Co6TaGeSi (P-6)

Co6TaGeSi was derived from Pt6Ge2Si (P-6; itself made from Pt2Ge by substitution) by replacing 50% of the Ge by Ta in an ordered pattern, then replacing Pt by Co.

We optimised the atoms and lattice with plane-wave PBEsol in Quantum ESPRESSO, keeping the symmetry. We then ran r2SCAN (VASP) on the result. For comparison we relaxed it with the machine-learned potential MACE-MPA-0.

Computing times, on virtual CPUs of a shared server
Method | k-points | One run
PBEsol (Quantum ESPRESSO) | 5×5×9 | 2.1 min on 8 CPUs
r2SCAN (VASP) | 5×5×9 | not given
MACE-MPA-0 | n/a | under 1 s on 1 CPU
One run is the wall time to compute the 9-atom cell from scratch, at fixed geometry with those k-points, plus any analysis of its bands, orbitals and charges, which differs between methods.

The density of states is a broadened average over interpolated bands, and can be 20% or more from the value at the Fermi level itself. Bulk Co6TaGeSi was computed with parallel spins. At its relaxed geometry under PBEsol, one antiparallel start ends within 15 meV per magnetic atom, so the true order is left open.

Formation energy (eV/atom): PBEsol gives −0.136, MACE-MPA-0 gives −0.108
Spin moment per atom (μB): PBEsol gives 0.40, r2SCAN gives 0.55
Volume per atom (Å³): PBEsol gives 11.44, MACE-MPA-0 gives 11.76
Bulk modulus (GPa): MACE-MPA-0 gives 202
Density of states at E_F (states/eV per atom): PBEsol gives 1.09, r2SCAN gives 0.72

It has no band gap in PBEsol, and the states at the Fermi level are mainly Co d. In VASP, PBEsol converged to another spin state. Local-orbital LDA in the program SIESTA disagrees on the spin moment per atom, giving 0.17 μB.

At 0 K, MACE-MPA-0 finds it unstable, with imaginary vibration at the zone centre (down to 45i cm⁻¹).

The crystal is hexagonal (P-6). Its primitive cell in POSCAR format:
Co6TaGeSi
1.0
6.7063 0 0
-3.3531 5.8078 0
0 0 2.6426
Si Ta Ge Co
1 1 1 6
Direct
0.6667 0.3333 0
0.3333 0.6667 0
0 0 0.5
0.6368 0.0204 0.5
0.3836 0.3632 0.5
0.9796 0.6164 0.5
0.9963 0.2926 0
0.7074 0.7036 0
0.2964 0.0037 0